Computed properties of Pb4Sn4Se2Te3S3 (C2/m)

This crystal was modelled from Pb2Sn2SeTe3 (Cmmm; itself made from PbSnTe2 by substitution) by replacing 50% of the Te by S in an ordered pattern.

Method
r2SCAN: meta-GGA DFT (our DFT code), gave the structure
PBEsol: plane-wave DFT (our DFT code), relaxed for itself

Computing times, on virtual CPUs of a shared AMD EPYC server
Method | k-points | One run
r2SCAN (our DFT code) | 4×4×4 | 71 s on 2 CPUs
r2SCAN (VASP) | 4×4×4 | not given
PBEsol (our DFT code) | 4×4×4 | 92 s on 1 CPU
r2SCAN+rVV10 (our DFT code) | 4×4×4 | 56 s on 2 CPUs
HSE06 (our DFT code) | 2×2×2 | 62 s on 2 CPUs
CAM-B3LYP (our DFT code) | 2×2×2 | 76 s on 2 CPUs
One run is the wall time to compute the 16-atom cell from scratch, at fixed geometry with those k-points, plus any analysis of its bands, orbitals and charges, which differs between methods. Semilocal runs correct the energies, forces and stresses of HSE06 (our DFT code) and CAM-B3LYP (our DFT code) for a coarse k-mesh, and a single run's time leaves them out.

A machine-learned potential finds that this structure, once disturbed, distorts and gains at least 17 meV per atom. The formation energy's elemental references include the S8 molecule.

Structure
The crystal is monoclinic (C2/m). Its primitive cell in POSCAR format:
Pb4Sn4Se2Te3S3
1.0
4.3434 -6.1772 4.355
4.355 6.1854 4.355
-4.3434 6.1772 4.355
Se Sn S Te Pb
2 4 3 3 4
Direct
0 0 0
0.5 0 0.5
0.2575 0.7531 0.4895
0.7504 0.7597 0.9899
0.2496 0.2403 0.0101
0.7425 0.2469 0.5105
0.5 0 0
0 0.5 0
0.5 0.5 0.5
0 0 0.5
0 0.5 0.5
0.5 0.5 0
0.2649 0.2532 0.5003
0.7464 0.2532 0.9818
0.7351 0.7468 0.4997
0.2536 0.7468 0.0182

Properties
Property | Method and value
Formation energy (eV/atom) | r2SCAN gives −0.453, PBEsol gives −0.409
Volume per atom (Å³) | r2SCAN gives 29.27, PBEsol gives 28.16
Bulk modulus (GPa) | PBEsol gives 53
Shear modulus (GPa) | PBEsol gives 29

It has no band gap in r2SCAN. CAM-B3LYP typically makes a semiconductor's gap 2.5 eV too wide. The hybrid CAM-B3LYP in our DFT code disagrees on the band gap, giving 2.20 eV.

Stability
The polar vibrations of monochalcogenides of Ge, Sn or Pb are sensitive to the pseudopotential, the basis and, with a narrow gap or none, the k-mesh. Under one functional, two programs can differ on them by tens of cm⁻¹, and even on whether the cell is stable, so a difference between methods needn't come from the functional. At 0 K, PBEsol finds it unstable, with imaginary vibration at the zone centre (down to 116i cm⁻¹).